Relaxed structures: Pt6Ni5P

Films of Pt6Ni5P were cut with (001) or (010) faces. Each has the bulk's composition, and bare surfaces. Indices refer to the conventional cell of the ordered crystal (Immm). The in-plane lattice was held at the bulk's, and all atoms relaxed.

The (010) surface of Pt6Ni5P (Immm), 10.4 Å film, spin-polarized, relaxed in r2SCAN:
36
Lattice="11.4911 0 0 0 3.9429 0 0 0 23.1247" pbc="T T F"
Pt 0 1.971 6.831
Pt 2.003 0 6.922
Pt 9.488 0 6.922
Ni 3.421 1.971 7.272
Ni 8.07 1.971 7.272
P 0 0 8.071
Ni 4.309 0 8.121
Ni 7.182 0 8.121
Ni 5.746 1.971 8.069
Pt 1.894 0 9.671
Pt 9.597 0 9.671
Pt 0 1.971 9.733
Pt 3.786 1.971 9.845
Pt 7.706 1.971 9.845
Pt 5.746 0 10.181
Ni 0 0 11.562
Ni 3.511 0 11.562
Ni 7.98 0 11.562
Ni 1.789 1.971 11.562
P 5.746 1.971 11.562
Ni 9.702 1.971 11.562
Pt 5.746 0 12.943
Pt 3.786 1.971 13.279
Pt 7.706 1.971 13.279
Pt 0 1.971 13.391
Pt 1.894 0 13.454
Pt 9.597 0 13.454
Ni 4.309 0 15.003
Ni 7.182 0 15.003
P 0 0 15.054
Ni 5.746 1.971 15.055
Ni 3.421 1.971 15.853
Ni 8.07 1.971 15.853
Pt 2.003 0 16.203
Pt 9.488 0 16.203
Pt 0 1.971 16.294

The (010) surface of Pt6Ni5P (Immm), 10.4 Å film, spin-polarized, relaxed in PBEsol:
36
Lattice="11.4677 0 0 0 3.9175 0 0 0 23.1247" pbc="T T F"
Pt 0 1.959 6.828
Pt 1.97 0 6.948
Pt 9.497 0 6.948
Ni 3.306 1.959 7.448
Ni 8.162 1.959 7.448
P 0 0 8.129
Ni 4.287 0 8.138
Ni 7.181 0 8.138
Ni 5.734 1.959 8.183
Pt 1.891 0 9.676
Pt 9.577 0 9.676
Pt 0 1.959 9.686
Pt 3.777 1.959 9.908
Pt 7.691 1.959 9.908
Pt 5.734 0 10.174
Ni 0 0 11.562
Ni 3.496 0 11.562
Ni 7.972 0 11.562
Ni 1.758 1.959 11.562
P 5.734 1.959 11.562
Ni 9.709 1.959 11.562
Pt 5.734 0 12.95
Pt 3.777 1.959 13.217
Pt 7.691 1.959 13.217
Pt 1.891 0 13.448
Pt 9.577 0 13.448
Pt 0 1.959 13.439
Ni 5.734 1.959 14.941
P 0 0 14.995
Ni 4.287 0 14.987
Ni 7.181 0 14.987
Ni 3.306 1.959 15.677
Ni 8.162 1.959 15.677
Pt 1.97 0 16.177
Pt 9.497 0 16.177
Pt 0 1.959 16.297
